Relaxed structures: Sr3Fe2SnO9

In Sr3Fe2SnO9, a fraction x of the Sr atoms was replaced by Ba. Every composition used one cell of 15 atoms with 3 of these sites, and the atoms and the lattice relaxed.

Sr3Fe2SnO9 (P-3m1), spin-polarized, relaxed in r2SCAN:
{"group": "P-3m1", "cell": {"a": 5.53, "c": 6.779}, "sites": [["Fe", "2d", "1/3", "2/3", 0.8384], ["O", "3e", 0, 0.5, 0], ["O", "6i", 0.1712, 0.3424, 0.6754], ["Sn", "1b", 0, 0, 0.5], ["Sr", "1a", 0, 0, 0], ["Sr", "2d", "1/3", "2/3", 0.3261]]}

Sr3Fe2SnO9 (P-3m1), spin-polarized, relaxed in HSE06:
{"group": "P-3m1", "cell": {"a": 5.535, "c": 6.779}, "sites": [["Fe", "2d", "1/3", "2/3", 0.8358], ["O", "3e", 0, 0.5, 0], ["O", "6i", 0.1707, 0.3414, 0.6753], ["Sn", "1b", 0, 0, 0.5], ["Sr", "1a", 0, 0, 0], ["Sr", "2d", "1/3", "2/3", 0.3262]]}

BaSr2Fe2SnO9 (P-3m1), spin-polarized, relaxed in PBEsol:
{"group": "P-3m1", "cell": {"a": 5.551, "c": 6.78}, "sites": [["Ba", "1a", 0, 0, 0], ["Fe", "2d", "1/3", "2/3", 0.839], ["O", "3e", 0, 0.5, 0], ["O", "6i", 0.1742, 0.3483, 0.6713], ["Sn", "1b", 0, 0, 0.5], ["Sr", "2d", "1/3", "2/3", 0.3305]]}

BaSr2Fe2SnO9 (P-3m1), spin-polarized, relaxed in HSE06:
{"group": "P-3m1", "cell": {"a": 5.588, "c": 6.817}, "sites": [["Ba", "1a", 0, 0, 0], ["Fe", "2d", "1/3", "2/3", 0.8338], ["O", "3e", 0, 0.5, 0], ["O", "6i", 0.1728, 0.3456, 0.6699], ["Sn", "1b", 0, 0, 0.5], ["Sr", "2d", "1/3", "2/3", 0.3307]]}

Ba2SrFe2SnO9 (P-3m1), spin-polarized, relaxed in PBEsol:
{"group": "P-3m1", "cell": {"a": 5.584, "c": 6.846}, "sites": [["Ba", "2d", "1/3", "2/3", 0.3275], ["Fe", "2d", "1/3", "2/3", 0.8409], ["O", "3e", 0, 0.5, 0], ["O", "6i", 0.1701, 0.3402, 0.6807], ["Sn", "1b", 0, 0, 0.5], ["Sr", "1a", 0, 0, 0]]}

Ba2SrFe2SnO9 (P-3m1), spin-polarized, relaxed in HSE06:
{"group": "P-3m1", "cell": {"a": 5.623, "c": 6.879}, "sites": [["Ba", "2d", "1/3", "2/3", 0.328], ["Fe", "2d", "1/3", "2/3", 0.8356], ["O", "3e", 0, 0.5, 0], ["O", "6i", 0.1689, 0.3379, 0.6787], ["Sn", "1b", 0, 0, 0.5], ["Sr", "1a", 0, 0, 0]]}

Ba3Fe2SnO9 (P-3m1), spin-polarized, relaxed in PBEsol:
{"group": "P-3m1", "cell": {"a": 5.627, "c": 6.891}, "sites": [["Ba", "1a", 0, 0, 0], ["Ba", "2d", "1/3", "2/3", 0.3283], ["Fe", "2d", "1/3", "2/3", 0.8385], ["O", "3e", 0, 0.5, 0], ["O", "6i", 0.1723, 0.3445, 0.6754], ["Sn", "1b", 0, 0, 0.5]]}

Ba3Fe2SnO9 (P-3m1), spin-polarized, relaxed in HSE06:
{"group": "P-3m1", "cell": {"a": 5.668, "c": 6.934}, "sites": [["Ba", "1a", 0, 0, 0], ["Ba", "2d", "1/3", "2/3", 0.3286], ["Fe", "2d", "1/3", "2/3", 0.8326], ["O", "3e", 0, 0.5, 0], ["O", "6i", 0.1709, 0.3417, 0.6735], ["Sn", "1b", 0, 0, 0.5]]}
